Relaxed structures: RbKAu4P2

In RbKAu4P2, every K atom was replaced by Na or Cs. Each began in the structure of RbKAu4P2, and the atoms and the lattice relaxed within its symmetry.

RbKAu4P2 (I-4), relaxed in LDA (GPAW):
{"group": "I-4", "cell": {"a": 5.638, "c": 14.704}, "sites": [["Au", "8g", 0.0308, 0.7508, 0.6255], ["K", "2c", 0, 0.5, 0.25], ["P", "2b", 0, 0, 0.5], ["P", "2d", 0, 0.5, 0.75], ["Rb", "2a", 0, 0, 0]]}

RbKAu4P2 (I-4), relaxed in r2SCAN (our DFT code):
{"group": "I-4", "cell": {"a": 5.878, "c": 14.517}, "sites": [["Au", "8g", 0.0097, 0.7511, 0.6257], ["K", "2c", 0, 0.5, 0.25], ["P", "2b", 0, 0, 0.5], ["P", "2d", 0, 0.5, 0.75], ["Rb", "2a", 0, 0, 0]]}

RbKAu4P2 (started in I-4), relaxed in rMS-RPBEl (VASP) (doubtful: it relaxed to a cell whose proportions differ from the given one's by over 8%):
{"group": "I-4m2", "cell": {"a": 6.125, "c": 14.111}, "sites": [["Au", "8i", 0, 0.2486, 0.6258], ["K", "2c", 0, 0.5, 0.25], ["P", "2b", 0, 0, 0.5], ["P", "2d", 0, 0.5, 0.75], ["Rb", "2a", 0, 0, 0]]}

RbNaAu4P2 (I-4), unstable to distortion according to a learned potential, relaxed in LDA (GPAW):
{"group": "I-4", "cell": {"a": 5.527, "c": 14.75}, "sites": [["Au", "8g", 0.052, 0.7524, 0.6267], ["Na", "2c", 0, 0.5, 0.25], ["P", "2b", 0, 0, 0.5], ["P", "2d", 0, 0.5, 0.75], ["Rb", "2a", 0, 0, 0]]}

RbNaAu4P2 (I-4), unstable to distortion according to a learned potential, relaxed in r2SCAN (our DFT code):
{"group": "I-4", "cell": {"a": 5.724, "c": 14.621}, "sites": [["Au", "8g", 0.0453, 0.7533, 0.6271], ["Na", "2c", 0, 0.5, 0.25], ["P", "2b", 0, 0, 0.5], ["P", "2d", 0, 0.5, 0.75], ["Rb", "2a", 0, 0, 0]]}

RbCsAu4P2 (I-4m2), relaxed in LDA (GPAW):
{"group": "I-4m2", "cell": {"a": 5.791, "c": 14.532}, "sites": [["Au", "8i", 0, 0.2511, 0.6243], ["Cs", "2c", 0, 0.5, 0.25], ["P", "2b", 0, 0, 0.5], ["P", "2d", 0, 0.5, 0.75], ["Rb", "2a", 0, 0, 0]]}
